Relaxed structures from a DFT study of P on O's site in Ga2O3 (C2/m)

They can include metastable forms and reference structures, such as a clean host or a free molecule. Learned potentials proposed many of the starting structures, and made any amorphous part.

A periodic cell (Ga32O47P, charge +5), relaxed in r2SCAN:
80
Lattice="7.5168 1.5199 -5.6385 -6.1282 7.5993 -0.0024 4.7396 7.5993 5.6432" pbc="T T T"
O 3.444 5.983 -5.297
Ga 5.415 2.992 -4.59
Ga 5.281 5.984 -4.613
O 7.281 2.976 -4.301
O 1.184 7.624 -4.217
Ga 8.229 4.51 -3.968
Ga 2.195 6.14 -3.925
Ga 2.2 9.123 -3.88
O 4.885 1.47 -3.546
O 4.882 4.45 -3.46
O 4.92 7.557 -3.492
O 8.576 7.517 -2.363
O 2.562 12.133 -2.206
O 2.702 3.107 -2.095
O 2.823 6.193 -2.142
O 2.657 9.09 -2.113
Ga 4.78 7.114 -1.77
Ga 5.392 4.418 -1.66
Ga -0.758 6.059 -1.733
Ga -0.774 9.068 -1.734
Ga 5.35 10.637 -1.641
Ga 5.384 13.677 -1.617
O 0.254 7.568 -1.451
O 0.343 4.598 -1.426
O 6.271 6.041 -1.431
O 0.292 10.538 -1.431
O 6.374 12.146 -1.348
Ga 8.203 6.053 -1.169
Ga 2.069 7.643 -0.954
Ga 2.171 10.644 -1.044
Ga 2.298 1.577 -0.931
Ga 2.238 4.613 -0.945
O -2.011 6.017 -0.352
O 10.379 9.099 -0.416
O 3.959 13.823 -0.375
O 4.103 4.614 -0.298
O -1.994 9.125 -0.317
O 4.067 10.653 -0.297
O 4.079 7.652 -0.154
P 6.923 9.273 -0.151
O 7.725 7.929 0.141
O 1.981 12.216 0.317
O 2.066 3.064 0.408
O 2.006 6.124 0.369
O -4.083 7.594 0.362
O 1.951 9.137 0.393
O 7.833 10.482 0.358
Ga -2.222 7.577 1.025
Ga 3.844 12.212 1.043
Ga 4.099 15.196 1.034
Ga 3.906 6.074 1.12
Ga 3.762 9.173 1.084
Ga -2.233 10.679 1.111
O 5.972 9.189 1.222
O -0.361 4.426 1.28
O -0.359 7.565 1.354
O -0.362 10.725 1.371
O 5.781 12.312 1.441
Ga 0.526 5.983 1.498
O 5.812 6.127 1.465
Ga 0.493 9.156 1.543
Ga 0.689 12.185 1.669
Ga 6.901 7.506 1.842
Ga 6.732 10.873 1.944
O 3.42 13.762 2.144
O -2.532 9.073 2.238
O 3.636 10.664 2.228
O 3.514 4.601 2.261
O 3.49 7.649 2.461
O 1.013 9.11 3.342
O 1.256 12.139 3.415
O 1.213 15.227 3.542
Ga 1.906 7.556 3.613
Ga 4.036 10.681 4.033
Ga 4.473 7.619 4.167
O 5.199 9.248 4.176
O -0.982 13.577 4.313
Ga 0.773 10.654 4.508
Ga 0.898 13.612 4.65
O 2.623 10.459 5.251

A periodic cell (Ga32O47P, charge +4, atomic moments summing to 0.6 μB), relaxed in r2SCAN:
80
Lattice="7.5168 1.5199 -5.6385 -6.1282 7.5993 -0.0024 4.7396 7.5993 5.6432" pbc="T T T"
O 3.444 6.007 -5.297
Ga 5.372 3.004 -4.592
Ga 5.282 5.997 -4.615
O 7.256 2.986 -4.325
O 1.148 7.605 -4.199
Ga 8.207 4.514 -3.961
Ga 2.183 6.127 -3.93
Ga 2.152 9.118 -3.899
O 4.903 1.478 -3.523
O 4.928 7.565 -3.488
O 4.892 4.474 -3.45
O 8.656 7.447 -2.378
O 2.832 6.202 -2.152
O 2.513 12.149 -2.198
O 2.664 3.092 -2.115
O 2.631 9.09 -2.135
Ga 4.761 7.138 -1.768
Ga -0.761 6.06 -1.72
Ga -0.774 9.077 -1.721
Ga 5.388 4.438 -1.648
Ga 5.42 10.551 -1.604
Ga 5.387 13.653 -1.618
O 0.337 4.596 -1.425
O 6.253 6.07 -1.409
O 0.238 7.572 -1.397
O 0.286 10.553 -1.43
O 6.397 12.128 -1.358
Ga 8.194 6.061 -1.117
Ga 2.18 10.648 -1.051
Ga 2.232 4.6 -0.964
Ga 2.068 7.649 -0.957
Ga 2.277 1.565 -0.933
O 10.353 9.1 -0.407
O 3.987 13.777 -0.359
O 4.081 4.609 -0.299
O -2.014 6.04 -0.339
O -2.004 9.123 -0.311
P 7.212 9.215 -0.311
O 4.055 10.659 -0.308
O 4.038 7.648 -0.153
O 1.984 6.115 0.35
O 7.868 7.789 0.267
O 1.974 12.214 0.331
O 2.044 3.054 0.404
O -4.093 7.598 0.378
O 1.955 9.148 0.364
O 7.947 10.508 0.382
Ga -2.229 7.594 1.048
Ga 3.871 12.207 1.033
Ga 4.045 15.191 1.03
Ga 3.861 6.083 1.145
Ga 3.777 9.168 1.071
O 6.066 9.157 1.121
Ga -2.252 10.666 1.122
O -0.363 4.445 1.279
O -0.373 10.741 1.342
O 5.808 12.281 1.434
Ga 0.533 5.995 1.51
O 5.762 6.134 1.49
O -0.355 7.589 1.451
Ga 0.515 9.19 1.522
Ga 0.669 12.209 1.667
Ga 6.847 7.534 1.844
Ga 6.727 10.795 1.886
O 3.684 10.653 2.214
O 3.447 13.737 2.159
O 3.508 4.582 2.263
O -2.548 9.085 2.264
O 3.409 7.634 2.448
O 1.174 9.265 3.256
O 1.244 12.182 3.411
O 1.217 15.225 3.539
Ga 1.736 7.589 3.693
Ga 4.044 10.668 4.026
Ga 4.387 7.601 4.12
O 5.18 9.209 4.147
O -1.009 13.584 4.326
Ga 0.784 10.689 4.504
Ga 0.882 13.642 4.651
O 2.64 10.503 5.258

A periodic cell (Ga32O47P, charge +5), relaxed in r2SCAN:
80
Lattice="7.5168 1.5199 -5.6385 -6.1282 7.5993 -0.0024 4.7396 7.5993 5.6432" pbc="T T T"
O 3.437 5.971 -5.316
Ga 5.393 2.986 -4.611
Ga 5.275 5.972 -4.633
O 7.269 2.96 -4.336
O 1.174 7.609 -4.208
Ga 8.214 4.491 -3.986
Ga 2.199 6.129 -3.937
Ga 2.19 9.115 -3.885
O 4.866 1.457 -3.569
O 4.877 4.444 -3.478
O 4.907 7.547 -3.516
O 8.601 7.49 -2.391
O 2.843 6.193 -2.156
O 2.554 12.124 -2.225
O 2.703 3.108 -2.106
O 2.653 9.087 -2.119
Ga -0.767 6.063 -1.755
Ga 4.744 7.101 -1.797
Ga -0.782 9.063 -1.758
Ga 5.385 4.414 -1.677
Ga 5.337 10.63 -1.655
Ga 5.384 13.671 -1.633
O 0.338 4.605 -1.453
O 6.255 6.044 -1.46
O 0.249 7.565 -1.466
O 0.286 10.533 -1.467
O 6.368 12.132 -1.362
Ga 8.186 6.042 -1.189
Ga 2.16 10.638 -1.051
Ga 2.236 4.61 -0.954
Ga 2.064 7.643 -0.954
Ga 2.292 1.574 -0.936
O -2.022 6.004 -0.375
O 10.383 9.09 -0.439
O 3.962 13.803 -0.386
O 4.105 4.608 -0.306
O -1.999 9.117 -0.338
O 4.063 10.646 -0.306
O 4.071 7.646 -0.164
P 6.925 9.262 -0.168
O 7.753 7.926 0.114
O 2.002 6.118 0.348
O 7.839 10.476 0.342
O 1.973 12.201 0.293
O 2.061 3.063 0.396
O -4.096 7.592 0.358
O 1.946 9.131 0.385
Ga -2.232 7.563 1.002
Ga 3.841 12.216 1.023
Ga 4.101 15.196 0.997
Ga 3.93 6.079 1.109
Ga 3.764 9.163 1.077
Ga -2.234 10.67 1.092
O 5.998 9.169 1.211
O -0.367 4.413 1.256
O -0.369 7.546 1.339
O -0.362 10.704 1.342
O 5.776 12.306 1.438
Ga 0.524 5.968 1.476
O 5.842 6.131 1.451
Ga 0.484 9.135 1.534
Ga 0.68 12.166 1.649
Ga 7.005 7.462 1.824
Ga 6.719 10.855 1.934
O 3.369 13.775 2.123
O 3.54 4.6 2.241
O -2.534 9.062 2.224
O 3.624 10.663 2.208
O 3.485 7.642 2.445
O 1.017 9.094 3.325
O 1.237 12.121 3.398
O 1.199 15.216 3.544
Ga 1.91 7.538 3.588
Ga 4.03 10.687 4.013
O 5.201 9.257 4.142
Ga 4.485 7.625 4.152
O -0.995 13.574 4.319
Ga 0.764 10.636 4.496
Ga 0.887 13.597 4.632
O 2.619 10.453 5.231

A periodic cell (Ga32O47P, charge +5), relaxed in r2SCAN:
80
Lattice="7.5168 1.5199 -5.6385 -6.1282 7.5993 -0.0024 4.7396 7.5993 5.6432" pbc="T T T"
O 3.5 6.119 -5.277
Ga 5.431 5.91 -4.809
Ga 5.324 3.022 -4.626
O 7.231 3.044 -4.221
O 1.086 7.58 -4.168
Ga 2.148 6.1 -4.007
Ga 2.073 9.109 -3.929
O 4.927 1.511 -3.475
O 4.951 4.583 -3.496
O 5.264 7.88 -3.199
P 6.195 9.069 -2.609
O 2.643 3.091 -2.22
O 2.887 6.224 -2.232
O 8.638 7.589 -2.183
O 2.593 9.11 -2.157
O 2.893 12.015 -2.246
Ga 5.529 4.392 -1.766
Ga 4.686 11.373 -1.782
Ga -0.662 6.045 -1.734
Ga 4.709 6.841 -1.74
Ga -0.686 9.048 -1.75
O 6.361 6.003 -1.466
O 0.376 4.584 -1.386
O 0.338 10.524 -1.385
O 6.262 12.247 -1.396
O 0.262 7.555 -1.248
Ga 2.213 1.584 -1.104
Ga 2.267 4.584 -1.079
Ga 8.26 6.124 -0.97
Ga 2.145 7.666 -0.959
Ga 8.462 9.111 -0.969
Ga 2.164 10.579 -0.936
O 4.164 4.648 -0.457
O -1.976 6.017 -0.351
O 4.063 13.705 -0.378
O 10.273 9.13 -0.334
O -1.963 9.169 -0.35
O 4.042 10.646 -0.252
O 4.059 7.629 -0.249
O 2.054 6.077 0.316
O 8.135 7.65 0.329
O 8.143 10.643 0.319
O 1.983 12.192 0.292
O 2.169 3.016 0.381
O -4.094 7.611 0.383
O 2.016 9.099 0.402
Ga -2.256 7.601 0.636
Ga -2.079 10.845 0.847
Ga 3.941 15.184 1.034
Ga 3.943 6.186 1.14
Ga 3.975 9.151 1.1
Ga 3.919 12.178 1.085
O 5.865 9.152 1.345
O -0.245 4.497 1.387
O 5.837 6.136 1.418
O -0.293 10.665 1.37
O 5.842 12.213 1.456
Ga 0.789 2.981 1.634
O -0.36 7.56 1.638
Ga 0.827 5.954 1.667
Ga 6.854 7.646 1.697
Ga 0.763 9.212 1.696
Ga 6.835 10.676 1.654
Ga 0.7 12.216 1.663
O 3.569 4.597 2.182
O 3.503 10.666 2.215
O 3.487 13.688 2.192
O 3.511 7.667 2.272
O -2.231 8.76 2.463
O 1.123 12.123 3.445
O 1.02 9.078 3.47
O 1.25 15.222 3.476
Ga 4.077 10.679 3.941
Ga 4.087 7.709 4.008
Ga -2.073 12.359 3.977
O 5.09 9.2 4.281
O -1.064 13.799 4.325
Ga 0.804 13.657 4.541
Ga 0.69 10.617 4.587
O 2.706 10.577 5.202

A periodic cell (Ga32O47P, charge +3), relaxed in r2SCAN:
80
Lattice="7.5168 1.5199 -5.6385 -6.1282 7.5993 -0.0024 4.7396 7.5993 5.6432" pbc="T T T"
O 3.442 6.079 -5.245
Ga 5.309 3.043 -4.565
Ga 5.351 6.032 -4.629
O 7.204 3.039 -4.26
O 1.114 7.567 -4.198
Ga 8.248 4.525 -3.98
Ga 2.096 6.037 -3.949
Ga 2.054 9.119 -3.927
O 4.878 1.458 -3.469
O 4.909 4.577 -3.456
O 5.026 7.859 -3.306
P 6.036 8.661 -2.382
O 2.541 3.033 -2.277
O 2.563 6.078 -2.186
O 8.795 7.564 -2.18
O 2.548 9.107 -2.166
O 2.687 12.069 -2.228
Ga 5.165 10.696 -1.816
Ga 5.382 4.545 -1.687
Ga -0.741 6.091 -1.66
Ga -0.704 9.099 -1.71
O 0.251 4.577 -1.386
O 6.555 5.903 -1.393
O 0.266 10.62 -1.422
O 6.354 12.083 -1.413
O 0.239 7.591 -1.235
Ga 2.167 4.563 -1.095
Ga 8.44 5.954 -1.103
Ga 2.216 7.586 -1.061
Ga 2.164 1.598 -1.042
Ga 8.614 9.083 -1.012
Ga 2.143 10.606 -1.008
O 4.077 4.61 -0.351
Ga 5.975 7.35 -0.434
O -2.043 9.165 -0.401
O -2.037 6.093 -0.26
O 10.341 9.077 -0.294
O 4.049 10.601 -0.323
O 4.106 13.684 -0.327
O 4.121 7.583 -0.246
O 1.991 3.106 0.275
O -4.204 7.583 0.336
O 8.049 7.613 0.253
O 8.168 10.575 0.312
O 1.998 6.116 0.355
O 1.973 9.061 0.387
O 2.05 12.123 0.364
Ga -2.388 7.73 0.839
Ga -2.208 10.732 0.971
Ga 3.836 6.111 1.108
Ga 3.879 9.097 1.072
Ga 3.913 12.123 1.069
Ga 4.019 15.149 1.054
O 5.932 8.986 1.159
O 5.93 6.226 1.292
O -0.299 4.547 1.432
O -0.303 10.657 1.376
O 5.819 12.14 1.361
Ga 6.8 10.607 1.593
Ga 0.775 6.001 1.697
Ga 0.7 9.163 1.71
Ga 0.704 12.193 1.654
O -0.443 7.54 1.882
Ga 7.099 7.655 1.874
O -2.765 9.25 2.011
O 3.571 4.596 2.205
O 3.567 10.601 2.211
O 3.478 13.689 2.208
O 3.53 7.611 2.266
O 1.132 12.14 3.446
O 1.127 9.058 3.477
O 1.265 15.19 3.595
Ga 4.125 7.584 3.993
Ga 4.021 10.642 3.986
Ga -2.079 12.135 3.978
O 5.055 9.134 4.202
O -1.072 13.641 4.25
Ga 0.758 10.607 4.605
Ga 0.782 13.62 4.659
O 2.679 10.615 5.282

A periodic cell (Ga32O47P, charge +3), relaxed in r2SCAN:
80
Lattice="7.5168 1.5199 -5.6385 -6.1282 7.5993 -0.0024 4.7396 7.5993 5.6432" pbc="T T T"
O 3.505 6.103 -5.233
Ga 5.436 5.952 -4.772
Ga 5.323 3.021 -4.603
O 7.217 3.058 -4.252
O 1.078 7.574 -4.145
Ga 8.269 4.54 -3.976
Ga 2.123 6.086 -3.999
Ga 2.038 9.127 -3.928
O 4.934 1.5 -3.456
O 4.986 4.601 -3.442
O 5.267 8 -3.025
P 6.454 8.902 -2.28
O 2.601 3.077 -2.244
O 2.842 6.205 -2.225
O 8.936 7.483 -2.195
O 2.568 9.096 -2.166
O 2.528 12.157 -2.185
Ga 4.64 6.781 -1.755
Ga 5.272 10.743 -1.766
Ga 5.549 4.375 -1.679
Ga -0.729 9.038 -1.708
Ga -0.743 6.055 -1.636
O 0.332 4.591 -1.394
O 6.314 6.026 -1.407
O 6.367 12.186 -1.378
O 0.336 10.484 -1.349
O 0.24 7.554 -1.214
Ga 2.195 1.567 -1.111
Ga 2.231 4.552 -1.047
Ga 8.276 6.056 -1.01
Ga 8.522 9.013 -1.001
Ga 2.222 10.642 -1.021
Ga 2.115 7.684 -0.933
O 4.128 4.606 -0.419
O -2.046 9.132 -0.39
O 4.036 7.614 -0.26
O 10.3 9.108 -0.308
O 4.074 10.657 -0.345
O 4.084 13.657 -0.298
O -2.014 6.113 -0.214
O 2.027 3.089 0.292
O 2.027 6.097 0.317
O 8.17 7.583 0.337
O 8.185 10.627 0.332
O -4.165 7.551 0.363
O 2.021 9.123 0.409
O 2 12.164 0.363
Ga -2.366 7.743 0.913
Ga -2.209 10.726 0.998
Ga 3.94 6.14 1.127
Ga 3.963 9.144 1.062
Ga 3.923 12.177 1.057
Ga 3.935 15.146 1.073
O 5.883 9.138 1.242
O -0.266 4.573 1.399
O 5.834 6.107 1.418
O -0.314 10.664 1.398
O 5.849 12.189 1.436
Ga 6.849 10.656 1.63
Ga 0.856 5.983 1.716
Ga 6.842 7.619 1.665
Ga 0.766 9.235 1.721
Ga 0.7 12.194 1.702
O -0.362 7.616 1.809
O -2.766 9.248 2.074
O 3.543 4.598 2.183
O 3.555 7.653 2.249
O 3.555 10.65 2.192
O 3.506 13.67 2.253
O 1.133 9.076 3.49
O 1.185 12.143 3.483
O 1.185 15.199 3.453
Ga 4.086 10.654 3.937
Ga 4.093 7.61 3.998
Ga -2.155 12.191 3.979
O 5.068 9.141 4.237
O -1.107 13.664 4.306
Ga 0.757 10.615 4.608
Ga 0.778 13.67 4.6
O 2.736 10.605 5.236

A periodic cell (Ga32O47P, atomic moments summing to 0.6 μB), relaxed in r2SCAN:
80
Lattice="7.5168 1.5199 -5.6385 -6.1282 7.5993 -0.0024 4.7396 7.5993 5.6432" pbc="T T T"
O 3.429 6.055 -5.32
Ga 5.37 3.056 -4.557
Ga 5.325 6.05 -4.628
O 7.266 3.04 -4.238
O 1.136 7.586 -4.234
Ga 8.253 4.569 -3.962
Ga 2.137 6.062 -3.972
Ga 2.131 9.111 -3.956
O 4.82 7.53 -3.498
O 4.995 1.504 -3.437
O 4.963 4.553 -3.421
O 2.61 3.039 -2.213
O 2.59 6.075 -2.19
O 8.883 7.525 -2.209
O 2.571 9.11 -2.173
O 2.594 12.149 -2.186
Ga 5.424 4.486 -1.654
Ga 5.243 7.38 -1.718
Ga -0.706 9.084 -1.663
Ga 5.24 10.855 -1.729
Ga -0.686 6.058 -1.64
O 0.315 4.553 -1.366
O 6.42 5.985 -1.385
O 0.296 10.589 -1.359
O 6.414 12.251 -1.416
O 0.29 7.581 -1.332
P 6.453 9.121 -1.305
Ga 2.235 1.528 -1.053
Ga 8.648 9.119 -1.065
Ga 2.21 4.554 -1.043
Ga 8.337 6.069 -1.015
Ga 2.174 7.591 -1.016
Ga 2.177 10.638 -1.019
O -2.024 9.112 -0.353
O 4.096 4.549 -0.348
O -2.019 6.081 -0.346
O 4.018 7.536 -0.315
O 10.358 9.121 -0.316
O 4.021 10.697 -0.32
O 4.132 13.666 -0.319
O 2.03 3.065 0.328
O -4.091 7.598 0.332
O 2.008 6.069 0.371
O 8.257 7.534 0.399
O 2.026 9.111 0.375
O 8.262 10.689 0.389
O 2.017 12.169 0.373
Ga 3.926 9.128 1.046
Ga -2.202 10.664 1.015
Ga 3.908 6.088 1.064
Ga -2.23 7.597 1.062
Ga 3.937 12.162 1.066
Ga 3.979 15.158 1.092
O 5.869 9.118 1.341
O -0.296 4.563 1.42
O 5.831 6.09 1.384
O -0.303 10.629 1.4
O 5.866 12.148 1.38
O -0.317 7.6 1.482
Ga 6.877 7.585 1.649
Ga 0.714 6.068 1.707
Ga 0.718 9.128 1.704
Ga 6.888 10.643 1.654
Ga 0.69 12.163 1.677
O -2.701 9.179 2.133
O 3.57 4.574 2.199
O 3.586 7.62 2.218
O 3.607 10.64 2.207
O 3.599 13.656 2.238
O 1.36 9.193 3.425
O 1.217 12.162 3.435
O 1.202 15.207 3.425
Ga 4.133 7.632 3.962
Ga 4.048 10.645 3.98
Ga -2.101 12.239 3.974
O 5.084 9.153 4.256
O -1.049 13.707 4.262
Ga 0.811 10.644 4.605
Ga 0.849 13.677 4.583
O 2.755 10.655 5.311

A periodic cell (Ga64O95P, charge -1), relaxed in r2SCAN:
160
Lattice="0 -12.1589 0 10.8679 0 5.6456 -2.7772 -6.0795 11.2817" pbc="T T T"
O -0.29 -10.63 1.37
O -0.265 -7.575 1.378
O -0.267 -4.564 1.378
O -0.292 -1.509 1.37
Ga 0.702 -12.149 1.671
Ga 0.706 -9.107 1.663
Ga 0.739 -6.069 1.673
Ga 0.702 -3.032 1.662
O 3.506 -10.593 2.181
O 3.523 -7.575 2.192
O 3.523 -4.564 2.194
O 3.509 -1.547 2.184
O 1.159 -12.153 3.446
O 1.16 -9.109 3.441
O 1.158 -3.036 3.44
O 1.19 -6.073 3.451
Ga 3.984 -10.54 3.965
Ga 4.011 -7.555 3.964
Ga 4.012 -4.583 3.965
Ga 3.987 -1.596 3.968
O 5.045 -9.029 4.213
O 5.045 -3.108 4.218
Ga 7.261 -12.144 4.29
O 5.034 -6.069 4.274
Ga 0.795 -13.676 4.607
Ga 0.795 -10.629 4.606
Ga 6.947 -9.087 4.634
Ga 0.814 -7.59 4.608
Ga 6.949 -6.07 4.61
Ga 0.814 -4.556 4.608
Ga 6.948 -3.05 4.634
P 5.159 -12.146 4.823
O 2.625 -13.729 5.313
O 8.878 -12.148 5.264
O 2.623 -10.578 5.311
O 8.877 -9.065 5.305
O 2.693 -7.583 5.291
O 8.854 -6.069 5.3
O 2.693 -4.563 5.291
O 8.874 -3.072 5.308
O 0.626 -12.152 6.004
O 0.609 -9.081 6.004
O 6.786 -7.553 6.008
O 0.647 -6.073 6.008
O 6.786 -4.59 6.008
O 0.609 -3.064 6.004
O 6.861 -10.399 6.113
O 6.856 -1.742 6.116
Ga 2.498 -12.156 6.721
Ga 8.665 -10.59 6.728
Ga 2.504 -9.117 6.699
Ga 8.689 -7.58 6.692
Ga 2.534 -6.075 6.689
Ga 8.686 -4.566 6.694
Ga 2.503 -3.034 6.7
Ga 8.662 -1.552 6.729
O -1.693 -13.666 7.015
O -1.693 -10.629 7.015
O 4.414 -9.126 7.013
O -1.702 -7.578 7.035
O 4.436 -6.077 7.029
O -1.701 -4.559 7.035
O 4.413 -3.03 7.018
Ga -0.71 -15.192 7.315
Ga 5.42 -13.652 7.267
Ga -0.698 -12.147 7.311
Ga 5.419 -10.667 7.256
Ga -0.71 -9.102 7.315
Ga 5.431 -7.613 7.287
Ga -0.685 -6.068 7.306
Ga 5.431 -4.543 7.289
O 4.304 -12.16 7.436
O 8.32 -12.151 7.837
O 2.097 -13.689 7.873
O 2.099 -10.621 7.872
O 8.383 -9.064 7.887
O 2.166 -7.589 7.854
O 8.324 -6.074 7.858
O 2.164 -4.562 7.854
O 8.382 -3.08 7.888
O -0.206 -15.192 9.079
O 5.93 -13.681 9.07
O -0.211 -12.149 9.077
O 5.925 -10.629 9.064
O -0.206 -9.108 9.079
O 5.911 -7.596 9.064
O -0.216 -6.071 9.083
O 5.912 -4.554 9.065
Ga 2.658 -13.665 9.618
Ga 8.76 -12.155 9.618
Ga 2.657 -10.64 9.619
Ga 2.654 -7.596 9.622
Ga 8.777 -6.076 9.628
Ga 2.654 -4.551 9.622
Ga 8.797 -9.1 9.655
Ga 8.798 -3.05 9.656
O 3.651 -15.189 9.904
O 9.765 -13.667 9.923
O 9.764 -10.641 9.922
O 3.65 -9.116 9.905
O 9.782 -7.578 9.948
O 3.644 -6.074 9.932
O 9.781 -4.572 9.948
O 3.616 -12.153 10.039
Ga -0.555 -16.705 10.242
Ga 5.567 -15.187 10.219
Ga -0.571 -13.668 10.23
Ga 5.545 -12.153 10.203
Ga -0.573 -10.631 10.232
Ga 5.566 -9.123 10.215
Ga -0.556 -7.596 10.242
Ga 5.561 -6.075 10.219
O 1.326 -16.716 10.935
O 7.445 -15.2 10.935
O 1.315 -13.672 10.927
O 7.431 -12.151 10.926
O 1.315 -10.627 10.929
O 7.443 -9.105 10.934
O 1.326 -7.585 10.936
O 7.437 -6.074 10.932
O -0.748 -15.183 11.623
O 5.385 -13.678 11.642
O -0.734 -12.148 11.621
O 5.385 -10.624 11.64
O -0.749 -9.116 11.624
O 5.385 -7.59 11.618
O -0.744 -6.071 11.637
O 5.384 -4.554 11.619
Ga 1.138 -15.172 12.317
Ga 7.265 -13.665 12.326
Ga 1.15 -12.148 12.314
Ga 7.265 -10.634 12.326
Ga 1.137 -9.127 12.319
Ga 7.262 -7.591 12.332
Ga 7.263 -4.549 12.334
Ga 1.132 -6.072 12.362
O 3.045 -15.17 12.651
O 3.044 -12.147 12.719
O 3.045 -9.126 12.653
O 3.056 -6.069 12.733
Ga 4.052 -16.678 12.92
Ga 4.053 -7.619 12.92
Ga 4.064 -13.661 12.966
Ga 4.065 -10.633 12.966
O 6.944 -15.18 13.481
O 6.911 -12.148 13.488
O 6.94 -9.118 13.48
O 6.908 -6.07 13.5
O 4.717 -16.578 14.637
O 4.715 -7.714 14.639
O 4.557 -13.657 14.733
O 4.558 -10.638 14.734
Ga 7.389 -15.179 15.259
Ga 7.392 -12.149 15.262
Ga 7.383 -9.12 15.259
Ga 7.474 -6.07 15.253
O 8.409 -16.69 15.55
O 8.398 -13.663 15.534
O 8.397 -10.633 15.534
O 8.407 -7.61 15.549

A periodic cell (Ga64O95P, charge +1), relaxed in r2SCAN:
160
Lattice="0 -12.1589 0 10.8679 0 5.6456 -2.7772 -6.0795 11.2817" pbc="T T T"
O -0.254 -10.626 1.389
O -0.267 -7.588 1.384
O -0.268 -4.561 1.383
O -0.254 -1.52 1.389
Ga 0.734 -12.152 1.68
Ga 0.738 -9.101 1.667
Ga 0.735 -6.073 1.668
Ga 0.738 -3.047 1.663
O 3.508 -10.607 2.188
O 3.548 -7.582 2.193
O 3.547 -4.564 2.194
O 3.508 -1.542 2.189
O 1.187 -9.112 3.449
O 1.198 -6.077 3.447
O 1.185 -3.04 3.447
O 1.157 -12.154 3.465
Ga 3.903 -10.476 3.962
Ga 4.021 -7.549 3.968
Ga 4.021 -4.6 3.968
Ga 3.901 -1.677 3.962
O 5.039 -9.039 4.226
O 5.038 -3.11 4.232
O 5.056 -6.074 4.268
Ga 7.25 -12.148 4.465
Ga 0.754 -13.692 4.595
Ga 0.753 -10.619 4.598
Ga 6.962 -9.084 4.606
Ga 0.816 -7.589 4.606
Ga 6.967 -6.073 4.603
Ga 0.818 -4.564 4.605
Ga 6.96 -3.06 4.608
P 5.057 -12.152 4.822
O 2.598 -13.718 5.318
O 8.939 -12.151 5.29
O 2.599 -10.592 5.317
O 8.88 -9.081 5.298
O 2.703 -7.593 5.294
O 8.856 -6.074 5.296
O 2.702 -4.558 5.295
O 8.879 -3.065 5.3
O 0.566 -12.155 6.002
O 6.891 -10.501 6.039
O 0.619 -9.096 6.013
O 6.792 -7.576 6
O 0.65 -6.075 6.006
O 6.792 -4.572 5.999
O 0.619 -3.054 6.013
O 6.89 -1.649 6.043
O 4.675 -12.153 6.517
Ga 2.386 -12.154 6.651
Ga 8.727 -10.599 6.716
Ga 2.519 -9.107 6.694
Ga 8.692 -7.585 6.691
Ga 2.529 -6.075 6.691
Ga 8.69 -4.567 6.693
Ga 2.517 -3.043 6.696
Ga 8.727 -1.555 6.717
O -1.709 -13.685 7.018
O -1.709 -10.618 7.017
O 4.455 -9.118 6.989
O -1.702 -7.581 7.027
O 4.435 -6.072 7.021
O -1.702 -4.562 7.027
O 4.452 -3.029 6.994
Ga -0.709 -15.201 7.316
Ga 5.562 -13.765 7.301
Ga -0.755 -12.152 7.323
Ga 5.565 -10.537 7.299
Ga -0.709 -9.1 7.315
Ga 5.443 -7.582 7.29
Ga -0.687 -6.071 7.304
Ga 5.444 -4.562 7.29
O 2.265 -13.641 7.837
O 8.319 -12.156 7.825
O 2.268 -10.667 7.836
O 8.33 -9.09 7.868
O 2.189 -7.596 7.855
O 8.316 -6.076 7.855
O 2.187 -4.554 7.856
O 8.332 -3.063 7.87
O -0.17 -15.185 9.071
O 5.894 -13.648 9.069
O -0.183 -12.153 9.064
O 5.895 -10.658 9.068
O -0.171 -9.119 9.07
O 5.903 -7.598 9.07
O -0.198 -6.073 9.077
O 5.905 -4.551 9.07
Ga 2.671 -13.67 9.627
Ga 8.748 -12.158 9.609
Ga 2.667 -10.637 9.627
Ga 8.773 -9.095 9.64
Ga 2.66 -7.593 9.626
Ga 8.78 -6.078 9.628
Ga 2.659 -4.559 9.626
Ga 8.776 -3.061 9.641
O 3.652 -15.196 9.904
O 9.741 -13.679 9.912
O 3.676 -12.152 9.853
O 9.74 -10.635 9.911
O 3.653 -9.114 9.904
O 9.782 -7.588 9.932
O 9.783 -4.568 9.932
O 3.643 -6.075 9.966
Ga -0.542 -16.704 10.234
Ga 5.551 -15.199 10.24
Ga -0.559 -13.668 10.228
Ga -0.561 -10.637 10.227
Ga 5.55 -9.108 10.24
Ga -0.542 -7.601 10.233
Ga 5.562 -6.074 10.231
Ga 5.551 -12.154 10.271
O 1.336 -16.721 10.945
O 7.424 -15.197 10.927
O 1.334 -13.667 10.921
O 7.429 -12.155 10.93
O 1.333 -10.637 10.922
O 7.423 -9.109 10.928
O 1.336 -7.586 10.945
O 7.436 -6.074 10.931
O -0.724 -15.18 11.621
O 5.376 -13.677 11.634
O -0.727 -12.152 11.619
O 5.375 -10.629 11.632
O -0.724 -9.126 11.62
O 5.376 -7.583 11.634
O -0.73 -6.074 11.633
O 5.374 -4.563 11.636
Ga 1.151 -15.178 12.313
Ga 7.259 -13.676 12.337
Ga 1.15 -12.152 12.316
Ga 7.259 -10.626 12.336
Ga 1.153 -9.129 12.313
Ga 7.263 -7.588 12.335
Ga 1.134 -6.075 12.341
Ga 7.263 -4.553 12.334
O 3.061 -12.149 12.642
O 3.052 -15.186 12.66
O 3.054 -9.113 12.663
Ga 4.052 -16.697 12.946
Ga 4.058 -7.604 12.947
O 3.019 -6.072 12.853
Ga 4.051 -13.667 12.959
Ga 4.052 -10.631 12.96
O 6.915 -15.193 13.488
O 6.909 -12.151 13.488
O 6.914 -9.109 13.487
O 6.909 -6.07 13.501
O 4.638 -16.645 14.69
O 4.557 -13.661 14.719
O 4.557 -10.642 14.721
O 4.638 -7.655 14.693
Ga 7.498 -6.072 15.242
Ga 7.406 -15.18 15.257
Ga 7.398 -12.151 15.262
Ga 7.403 -9.123 15.257
O 8.428 -16.688 15.545
O 8.411 -13.663 15.53
O 8.41 -10.639 15.529
O 8.427 -7.615 15.545
